Crystal record: TaZr2AlC4 (Pmmm)

TaZr2AlC4 was derived from HfZr2AlC4 (Pmmm; itself made from HfZrC2 by substitution) by replacing Hf by Ta.

Structure relaxed by r2SCAN in the program VASP. Relaxed separately: PBEsol (GPAW) and the machine-learned potential PET-OMAD-S.

Computing times, on virtual CPUs of a shared Intel Xeon server
Method | k-points | One run
r2SCAN (VASP) | 11×8×6 | not given
r2SCAN (GPAW) | 11×8×6 | 2.5 min on 8 CPUs
PBEsol (GPAW) | 11×8×6 | 2.1 min on 4 CPUs
SCAN (VASP) | 11×8×6 | not given
PET-OMAD-S | n/a | under 1 s on 1 CPU
One run is the wall time to compute the 8-atom cell from scratch, at fixed geometry with those k-points, plus any analysis of its bands, orbitals and charges, which differs between methods.

The formation energy's elemental references include diamond-cubic C. The density of states is a broadened average over interpolated bands, and can be 20% or more from the value at the Fermi level itself.

Orthorhombic, Pmmm (No. 47), with a = 3.243 Å, b = 4.505 Å, c = 6.506 Å
C 1e (0, 1/2, 0), 2s (1/2, 0, 0.260), 1g (0, 1/2, 1/2)
Al 1a (0, 0, 0)
Zr 2t (1/2, 1/2, 0.246)
Ta 1c (0, 0, 1/2)

At 0 K, PET-OMAD-S finds no imaginary vibration in a supercell of 32 atoms.

Property | r2SCAN | PBEsol | PET-OMAD-S
Formation energy (eV/atom) | −0.587 | −0.483 | −0.480
Volume per atom (Å³) | 11.88 | 11.62 | 11.66
Bulk modulus (GPa) | n/a | n/a | 230
Density of states at E_F (states/eV per atom) | 0.12 | 0.14 | n/a

It has no band gap in r2SCAN, and the states at the Fermi level are mainly C p, Zr d and Ta d.